Relaxed structures: SiC

The amount of Ag in SiC was varied, by putting it in place of one Si atom (site 1 of 2) in cells of 72, 32 and 8 atoms. In each cell the atoms and the lattice relaxed.

SiC (P63mc), relaxed in vdW-DF3-opt2 (Quantum ESPRESSO):
{"group": "P6_3mc", "cell": {"a": 3.089, "c": 10.118}, "sites": [["C", "2a", 0, 0, 0.3126], ["C", "2b", "1/3", "2/3", 0.5619], ["Si", "2a", 0, 0, 0.5], ["Si", "2b", "1/3", "2/3", 0.75]]}

Ag substituting for Si (site 1 of 2) in SiC (P63mc), 2.78% Ag, spin-polarized, relaxed in r2SCAN (VASP):
{"group": "P3m1", "cell": {"a": 9.263, "c": 10.124}, "sites": [["Ag", "1a", 0, 0, 0.9972], ["C", "1a", 0, 0, 0.3107], ["C", "1a", 0, 0, 0.786], ["C", "1b", "1/3", "2/3", 0.3132], ["C", "1b", "1/3", "2/3", 0.8134], ["C", "1c", "2/3", "1/3", 0.3126], ["C", "1c", "2/3", "1/3", 0.8129], ["C", "3d", 0.1115, 0.5558, 0.563], ["C", "3d", 0.1121, 0.2242, 0.5591], ["C", "3d", 0.2223, 0.4446, 0.0627], ["C", "3d", 0.2506, 0.1253, 0.0699], ["C", "3d", 0.4444, 0.2222, 0.5622], ["C", "3d", 0.5556, 0.1111, 0.0622], ["C", "6e", 0.0002, 0.3334, 0.8123], ["C", "6e", 0.0005, 0.3348, 0.3142], ["Si", "1a", 0, 0, 0.4998], ["Si", "1b", "1/3", "2/3", 0.0007], ["Si", "1b", "1/3", "2/3", 0.5005], ["Si", "1c", "2/3", "1/3", 0.0001], ["Si", "1c", "2/3", "1/3", 0.5001], ["Si", "3d", 0.1113, 0.5557, 0.7502], ["Si", "3d", 0.1125, 0.2249, 0.7468], ["Si", "3d", 0.2222, 0.4444, 0.2509], ["Si", "3d", 0.2259, 0.1129, 0.2523], ["Si", "3d", 0.4445, 0.2222, 0.75], ["Si", "3d", 0.5555, 0.111, 0.2501], ["Si", "6e", 0.0003, 0.3345, 0.5001], ["Si", "6e", 0.0011, 0.335, 0.9993]]}

Ag substituting for Si (site 1 of 2) in SiC (P63mc), 2.78% Ag, spin-polarized, relaxed in PBEsol (GPAW):
{"group": "P3m1", "cell": {"a": 9.277, "c": 10.142}, "sites": [["Ag", "1a", 0, 0, 0.9959], ["C", "1a", 0, 0, 0.3116], ["C", "1a", 0, 0, 0.7874], ["C", "1b", "1/3", "2/3", 0.3132], ["C", "1b", "1/3", "2/3", 0.8134], ["C", "1c", "2/3", "1/3", 0.3126], ["C", "1c", "2/3", "1/3", 0.8128], ["C", "3d", 0.1116, 0.5558, 0.563], ["C", "3d", 0.1122, 0.2244, 0.5593], ["C", "3d", 0.2224, 0.4447, 0.0627], ["C", "3d", 0.2484, 0.1242, 0.0696], ["C", "3d", 0.4444, 0.2222, 0.5622], ["C", "3d", 0.5556, 0.1111, 0.0621], ["C", "6e", 0.0001, 0.3335, 0.8122], ["C", "6e", 0.0005, 0.3348, 0.3141], ["Si", "1a", 0, 0, 0.5006], ["Si", "1b", "1/3", "2/3", 0.0007], ["Si", "1b", "1/3", "2/3", 0.5004], ["Si", "1c", "2/3", "1/3", 0.5001], ["Si", "1c", "2/3", "1/3", 0.9999], ["Si", "3d", 0.1113, 0.5557, 0.7502], ["Si", "3d", 0.1123, 0.2246, 0.7471], ["Si", "3d", 0.2222, 0.4444, 0.2509], ["Si", "3d", 0.2253, 0.1126, 0.2526], ["Si", "3d", 0.4445, 0.2222, 0.75], ["Si", "3d", 0.5555, 0.1111, 0.2499], ["Si", "6e", 0.0003, 0.3345, 0.5002], ["Si", "6e", 0.0014, 0.3349, 0.9991]]}

Ag substituting for Si (site 1 of 2) in SiC (P63mc), 6.25% Ag, spin-polarized, relaxed in r2SCAN (VASP):
{"group": "P3m1", "cell": {"a": 6.193, "c": 10.206}, "sites": [["Ag", "1a", 0, 0, 0.9943], ["C", "1a", 0, 0, 0.3121], ["C", "1a", 0, 0, 0.7854], ["C", "1b", "1/3", "2/3", 0.0635], ["C", "1c", "2/3", "1/3", 0.5625], ["C", "3d", 0.0005, 0.5002, 0.8122], ["C", "3d", 0.0013, 0.5006, 0.3158], ["C", "3d", 0.168, 0.336, 0.5601], ["C", "3d", 0.3707, 0.1854, 0.071], ["Si", "1a", 0, 0, 0.501], ["Si", "1b", "1/3", "2/3", 0.2523], ["Si", "1c", "2/3", "1/3", 0.7499], ["Si", "3d", 0.0009, 0.5005, 0.5003], ["Si", "3d", 0.0031, 0.5015, 0.9986], ["Si", "3d", 0.1679, 0.3358, 0.7466], ["Si", "3d", 0.3379, 0.1689, 0.2537]]}

Ag substituting for Si (site 1 of 2) in SiC (P63mc), 6.25% Ag, spin-polarized, relaxed in PBEsol (GPAW):
{"group": "P3m1", "cell": {"a": 6.196, "c": 10.23}, "sites": [["Ag", "1a", 0, 0, 0.9934], ["C", "1a", 0, 0, 0.3124], ["C", "1a", 0, 0, 0.7874], ["C", "1b", "1/3", "2/3", 0.0636], ["C", "1c", "2/3", "1/3", 0.5625], ["C", "3d", 0.0004, 0.5002, 0.8119], ["C", "3d", 0.0015, 0.5008, 0.3159], ["C", "3d", 0.1679, 0.3359, 0.5604], ["C", "3d", 0.3693, 0.1846, 0.0709], ["Si", "1a", 0, 0, 0.5014], ["Si", "1b", "1/3", "2/3", 0.2522], ["Si", "1c", "2/3", "1/3", 0.7496], ["Si", "3d", 0.001, 0.5005, 0.5004], ["Si", "3d", 0.0038, 0.5019, 0.9977], ["Si", "3d", 0.1677, 0.3355, 0.7466], ["Si", "3d", 0.3379, 0.1689, 0.2539]]}

Ag substituting for Si (site 1 of 2) in SiC (P63mc), 25% Ag, relaxed in r2SCAN (VASP):
8
Lattice="1.5434 -2.6732 0 -3.0867 0 0 0 0 -10.8883" pbc="T T T"
Ag 0 0 -10.761
C 0 0 -8.498
Si -1.543 -0.891 -7.994
C -1.543 -0.891 -6.033
Si 0 0 -5.465
C 0 0 -3.531
Si 0 -1.782 -2.935
C 0 -1.782 -1.047

Ag substituting for Si (site 1 of 2) in SiC (P63mc), 25% Ag, relaxed in PBEsol (GPAW):
8
Lattice="1.5436 -2.6736 0 -3.0872 0 0 0 0 -10.8405" pbc="T T T"
Ag 0 0 -10.716
C 0 0 -8.492
Si -1.544 -0.891 -7.97
C -1.544 -0.891 -6.016
Si 0 0 -5.439
C 0 0 -3.507
Si 0 -1.782 -2.906
C 0 -1.782 -1.015

Ag substituting for Si (site 1 of 2) in SiC (P63mc), 25% Ag, relaxed in vdW-DF3-opt2 (Quantum ESPRESSO):
8
Lattice="1.5482 -2.6816 0 -3.0965 0 0 0 0 -10.9145" pbc="T T T"
Ag 0 0 -10.78
C 0 0 -8.527
Si -1.548 -0.894 -8.018
C -1.548 -0.894 -6.052
Si 0 0 -5.477
C 0 0 -3.539
Si 0 -1.788 -2.938
C 0 -1.788 -1.045
